Relaxed structures: In2AlGaSe2Te2

Sheets with different numbers of (001) layers were taken from layered In2AlGaSe2Te2, stacked as in the bulk. Indices refer to the conventional cell of the ordered crystal (Pm). Each sheet stands free in vacuum, and its atoms and in-plane lattice relaxed.

A sheet of In2AlGaSe2Te2 (Pm), 1 layer, relaxed in PBE+D3(BJ) (GPAW):
8
Lattice="4.021 0 0 0 6.9814 0 0 0 18.2678" pbc="T T F"
Te 0 0.001 6.499
Te 2.01 3.476 6.539
Al 0 2.288 7.768
In 2.01 5.843 8.12
In 0 2.332 10.438
Ga 2.01 5.786 10.736
Se 2.01 3.526 11.778
Se 0 6.926 11.769

A sheet of In2AlGaSe2Te2 (Pm), 2 layers, relaxed in PBE+D3(BJ) (GPAW):
16
Lattice="4.0237 0 0 0 6.9864 0 0 0 26.627" pbc="T T F"
Te 0 0 6.479
Te 2.012 3.475 6.52
Al 0 2.287 7.748
In 2.012 5.845 8.097
In 0 2.329 10.418
Ga 2.012 5.79 10.711
Se 0 6.928 11.742
Se 2.012 3.528 11.752
Te 0 2.319 14.881
Te 2.012 5.801 14.933
Al 0 4.606 16.149
In 2.012 1.186 16.501
In 0 4.65 18.818
Ga 2.012 1.126 19.116
Se 0 2.264 20.149
Se 2.012 5.849 20.152
